Relaxed structures: WMoB4

The amount of V in WMoB4 was varied, by putting it in place of one W atom in cells of 36 and 24 atoms. In each cell the atoms and the lattice relaxed.

V substituting for W in WMoB4 (P-6m2), 16.7% V, relaxed in PBE (Quantum ESPRESSO):
{"group": "P31m", "cell": {"a": 5.214, "c": 13.957}, "sites": [["B", "1a", 0, 0, 0.2272], ["B", "1a", 0, 0, 0.7692], ["B", "1a", 0, 0, 0.9994], ["B", "2b", "1/3", "2/3", 0.2272], ["B", "2b", "1/3", "2/3", 0.7722], ["B", "2b", "1/3", "2/3", 0.9994], ["B", "3c", 0, 0.33, 0.7262], ["B", "3c", 0, 0.3326, 0.5015], ["B", "3c", 0, 0.3336, 0.2731], ["B", "3c", 0, 0.6666, 0.9994], ["B", "3c", 0, 0.6697, 0.5029], ["Mo", "3c", 0, 0.3329, 0.8856], ["Mo", "3c", 0, 0.3332, 0.1134], ["V", "1a", 0, 0, 0.6133], ["W", "1a", 0, 0, 0.3864], ["W", "2b", "1/3", "2/3", 0.3857], ["W", "2b", "1/3", "2/3", 0.6145]]}

V substituting for W in WMoB4 (P-6m2), 25% V, relaxed in PBE (Quantum ESPRESSO):
24
Lattice="3.0074 0 0 -1.5037 2.6044 0 0 0 27.8581" pbc="T T T"
B 1.504 0.868 0.068
B 0 1.736 0.071
Mo 0 0 1.653
B 0 1.736 3.276
B 0 0 3.871
V 0 1.736 5.406
B 1.504 0.868 6.833
B 0 0 6.874
W 0 1.736 8.489
B 0 0 10.064
B 0 1.736 10.7
Mo 0 0 12.3
B 1.504 0.868 13.889
B 0 1.736 13.885
Mo 0 0 15.485
B 0 1.736 17.072
B 0 0 17.711
W 0 1.736 19.286
B 0 0 20.907
B 1.504 0.868 20.905
W 0 1.736 22.525
B 0 0 24.102
B 0 1.736 24.74
Mo 0 0 26.327
